Relaxed structures: Co3Ni4

The amount of Ag in Co3Ni4 was varied, by putting it in place of one Ni atom (site 2 of 2) in cells of 35, 14 and 7 atoms. In each cell the atoms and the lattice relaxed.

Ag substituting for Ni (site 2 of 2) in Co3Ni4 (I4/mmm), 5% Ag, spin-polarized, relaxed in r2SCAN:
{"group": "I4", "cell": {"a": 5.531, "c": 24.703}, "sites": [["Ag", "2a", 0, 0, 0.1724], ["Co", "2a", 0, 0, 0.3149], ["Co", "2a", 0, 0, 0.5986], ["Co", "2a", 0, 0, 0.8861], ["Co", "8c", 0.0993, 0.7002, 0.386], ["Co", "8c", 0.1002, 0.7005, 0.816], ["Co", "8c", 0.1032, 0.6917, 0.0972], ["Ni", "2a", 0, 0, 0.028], ["Ni", "2a", 0, 0, 0.456], ["Ni", "2a", 0, 0, 0.7445], ["Ni", "8c", 0.0857, 0.7036, 0.6713], ["Ni", "8c", 0.0995, 0.7002, 0.9561], ["Ni", "8c", 0.1008, 0.7003, 0.5271], ["Ni", "8c", 0.1038, 0.6928, 0.2462]]}

Ag substituting for Ni (site 2 of 2) in Co3Ni4 (I4/mmm), 5% Ag, spin-polarized, relaxed in PBEsol:
{"group": "I4", "cell": {"a": 5.493, "c": 24.513}, "sites": [["Ag", "2a", 0, 0, 0.1721], ["Co", "2a", 0, 0, 0.3152], ["Co", "2a", 0, 0, 0.5987], ["Co", "2a", 0, 0, 0.8859], ["Co", "8c", 0.0994, 0.7001, 0.3858], ["Co", "8c", 0.1004, 0.7004, 0.8161], ["Co", "8c", 0.1032, 0.6922, 0.0972], ["Ni", "2a", 0, 0, 0.0286], ["Ni", "2a", 0, 0, 0.4558], ["Ni", "2a", 0, 0, 0.7447], ["Ni", "8c", 0.0863, 0.7029, 0.6708], ["Ni", "8c", 0.0997, 0.7003, 0.956], ["Ni", "8c", 0.1007, 0.7003, 0.5277], ["Ni", "8c", 0.1034, 0.6936, 0.2462]]}

Ag substituting for Ni (site 2 of 2) in Co3Ni4 (I4/mmm), 12.5% Ag, spin-polarized, relaxed in r2SCAN:
14
Lattice="-2.4933 2.4933 0 -2.4947 -2.4947 0 1.2473 1.2473 12.4776" pbc="T T T"
Co -2.494 -0.001 0.147
Co 0 0 0.146
Ni -1.247 -1.247 1.868
Ni -1.247 1.247 1.862
Ni -2.494 -0.001 3.611
Ni 0 0 3.612
Co -1.247 -1.247 5.326
Co -1.247 1.247 5.327
Co -2.494 -0.001 7.035
Co 0 0 7.057
Ni -1.247 -1.247 8.744
Ni -1.247 1.247 8.743
Ni -2.494 -0.001 10.727
Ag 0 0 10.661

Ag substituting for Ni (site 2 of 2) in Co3Ni4 (I4/mmm), 12.5% Ag, spin-polarized, relaxed in PBEsol:
14
Lattice="-2.4802 2.4802 0 -2.4804 -2.4804 0 1.2402 1.2402 12.3356" pbc="T T T"
Co -2.48 0 0.146
Co 0 0 0.146
Ni -1.24 -1.24 1.819
Ni -1.24 1.24 1.829
Ni -2.48 0 3.573
Ni 0 0 3.574
Co -1.24 -1.24 5.276
Co -1.24 1.24 5.274
Co -2.48 0 6.952
Co 0 0 6.967
Ni -1.24 -1.24 8.647
Ni -1.24 1.24 8.647
Ag 0 0 10.549
Ni -2.48 0 10.613

Ag substituting for Ni (site 2 of 2) in Co3Ni4 (I4/mmm), 25% Ag, spin-polarized, relaxed in r2SCAN:
7
Lattice="0 -2.5409 0 -2.5409 0 0 1.2705 -1.2705 -12.5884" pbc="T T T"
Co -1.27 -1.27 -12.299
Ni 0 -2.541 -10.624
Ni -1.27 -1.27 -8.909
Co 0 -2.541 -7.234
Co -1.27 -1.27 -5.547
Ni 0 -2.541 -3.909
Ag -1.27 -1.27 -1.832

Ag substituting for Ni (site 2 of 2) in Co3Ni4 (I4/mmm), 25% Ag, spin-polarized, relaxed in PBEsol:
7
Lattice="0 -2.5313 0 -2.5313 0 0 1.2657 -1.2657 -12.3793" pbc="T T T"
Co -1.266 -1.266 -12.094
Ni 0 -2.531 -10.481
Ni -1.266 -1.266 -8.763
Co 0 -2.531 -7.103
Co -1.266 -1.266 -5.461
Ni 0 -2.531 -3.827
Ag -1.266 -1.266 -1.787
